Relaxed structures: In3Ga3N5As

In In3Ga3N5As, a fraction x of the Ga atoms was replaced by Al. Every composition used one cell of 12 atoms with 3 of these sites, and the atoms and the lattice relaxed.

In3Ga3N5As (Cm), relaxed in PBEsol (VASP):
{"group": "Cm", "cell": {"a": 13.093, "b": 3.43, "c": 8.398, "beta": 107.0}, "sites": [["As", "2a", 0.1144, 0.5, 0.0697], ["Ga", "2a", 0.0517, 0, 0.6185], ["Ga", "2a", 0.2406, 0.5, 0.9215], ["Ga", "2a", 0.3781, 0, 0.2785], ["In", "2a", 0.1011, 0, 0.2762], ["In", "2a", 0.2796, 0.5, 0.5511], ["In", "2a", 0.4361, 0, 0.8712], ["N", "2a", 0.1476, 0.5, 0.6771], ["N", "2a", 0.2705, 0, 0.4005], ["N", "2a", 0.3193, 0, 0.0092], ["N", "2a", 0.4356, 0.5, 0.7202], ["N", "2a", 0.4652, 0.5, 0.3664]]}

In3AlGa2N5As (Cm), relaxed in PBEsol (VASP):
{"group": "Cm", "cell": {"a": 13.087, "b": 3.411, "c": 8.332, "beta": 106.93}, "sites": [["Al", "2a", 0.3797, 0, 0.2791], ["As", "2a", 0.1123, 0.5, 0.0675], ["Ga", "2a", 0.0515, 0, 0.6183], ["Ga", "2a", 0.242, 0.5, 0.9258], ["In", "2a", 0.1015, 0, 0.2778], ["In", "2a", 0.2796, 0.5, 0.5477], ["In", "2a", 0.4338, 0, 0.8713], ["N", "2a", 0.1485, 0.5, 0.6775], ["N", "2a", 0.2728, 0, 0.3946], ["N", "2a", 0.3216, 0, 0.0189], ["N", "2a", 0.4346, 0.5, 0.7193], ["N", "2a", 0.462, 0.5, 0.3622]]}

In3Al2GaN5As (Cm), relaxed in PBEsol (VASP):
{"group": "Cm", "cell": {"a": 13.037, "b": 3.394, "c": 8.315, "beta": 107.22}, "sites": [["Al", "2a", 0.0499, 0, 0.6151], ["Al", "2a", 0.3805, 0, 0.2812], ["As", "2a", 0.1134, 0.5, 0.0689], ["Ga", "2a", 0.2408, 0.5, 0.923], ["In", "2a", 0.1018, 0, 0.2787], ["In", "2a", 0.279, 0.5, 0.5504], ["In", "2a", 0.4347, 0, 0.8698], ["N", "2a", 0.1425, 0.5, 0.6735], ["N", "2a", 0.2736, 0, 0.3964], ["N", "2a", 0.3218, 0, 0.0172], ["N", "2a", 0.4376, 0.5, 0.7169], ["N", "2a", 0.4643, 0.5, 0.3689]]}

In3Al3N5As (Cm), relaxed in PBEsol (VASP):
{"group": "Cm", "cell": {"a": 12.982, "b": 3.379, "c": 8.33, "beta": 108.01}, "sites": [["Al", "2a", 0.0511, 0, 0.6172], ["Al", "2a", 0.2425, 0.5, 0.9179], ["Al", "2a", 0.3773, 0, 0.2798], ["As", "2a", 0.1186, 0.5, 0.0724], ["In", "2a", 0.0986, 0, 0.2767], ["In", "2a", 0.2791, 0.5, 0.5512], ["In", "2a", 0.4371, 0, 0.8724], ["N", "2a", 0.145, 0.5, 0.6803], ["N", "2a", 0.2723, 0, 0.3973], ["N", "2a", 0.3164, 0, 0.0079], ["N", "2a", 0.4393, 0.5, 0.7185], ["N", "2a", 0.4625, 0.5, 0.3685]]}
